GaSc2In3N6 (P3m1)

This crystal was derived from YSc2In3N6 (P3m1; itself made from ScN by substitution) by replacing Y by Ga.

Method
The geometry is from r2SCAN (our DFT code, 500 eV cutoff) under symmetry constraints. Values from the hybrid HSE06 (VASP) follow a separate relaxation.

Computing times, on virtual CPUs of a shared AMD EPYC server
Method | k-points | One run
r2SCAN (our DFT code) | 9×9×2 | 36 s on 1 CPU
r2SCAN+rVV10 (our DFT code) | 9×9×2 | 26 s on 1 CPU
TASK (VASP) | 9×9×2 | not given
DSH (our DFT code) | 5×5×1 | 56 s on 1 CPU
HSE06 (VASP) | 5×5×1 | not given
One run is the wall time to compute the 12-atom cell from scratch, at fixed geometry with those k-points, plus any analysis of its bands, orbitals and charges, which differs between methods. One run of DSH (our DFT code) leaves out the run for its permittivity. Semilocal runs correct the energies, forces and stresses of HSE06 (VASP) for a coarse k-mesh, and a single run's time leaves them out.

For the thermal conductivity, force constants were fitted to randomly displaced supercells, with k-meshes of their own, for the phonons' Boltzmann equation with three-phonon, four-phonon and isotope scattering. The crystal is perfect, ordered and at its 0 K volume, and conduction and scattering by electrons are left out. With r2SCAN or PBEsol, half of about 90 measured crystals came within a fifth and nine in ten within a factor of 2, not counting the softest and most anharmonic, for which no value is given. Heat that tunnels between modes is added, by Wigner's formula. Where vibrations are sensitive to thermal motion, as here, PBEsol has typically come out a sixth too low. A random alloy can conduct several times less than an ordered one, and tens of times less if its masses differ widely. The HSE06 k-mesh is coarse, which can put its gap about 0.05 eV off.

Properties
Method | Band gap (eV) | Formation energy (eV/atom) | Volume per atom (Å³) | Mean lattice thermal conductivity at 300 K (W/(m K))
r2SCAN | 1.86 | −0.686 | 11.66 | 4.32
HSE06 | 2.56 | −0.574 | 11.60 | n/a

In r2SCAN the gap is direct; the valence edge is mainly N p; the conduction edge is mainly N s and In s.

Stability
At 0 K, r2SCAN finds no imaginary vibration at the zone centre.

Structure
data_GaSc2In3N6
_symmetry_space_group_name_H-M 'P3m1'
_symmetry_Int_Tables_number 156
_cell_length_a 3.221
_cell_length_b 3.221
_cell_length_c 15.579
_cell_angle_alpha 90
_cell_angle_beta 90
_cell_angle_gamma 120
loop_
_atom_site_label
_atom_site_fract_x
_atom_site_fract_y
_atom_site_fract_z
N1 0 0 0.2554
N2 0.3333 0.6667 0.4053
N3 0.6667 0.3333 0.5824
N4 0 0 0.7433
N5 0.3333 0.6667 0.9187
N6 0.6667 0.3333 0.094
Sc1 0.3333 0.6667 0.1747
Sc2 0.3333 0.6667 0.6631
Ga1 0.6667 0.3333 0.3307
In1 0 0 0.0063
In2 0 0 0.4947
In3 0.6667 0.3333 0.8314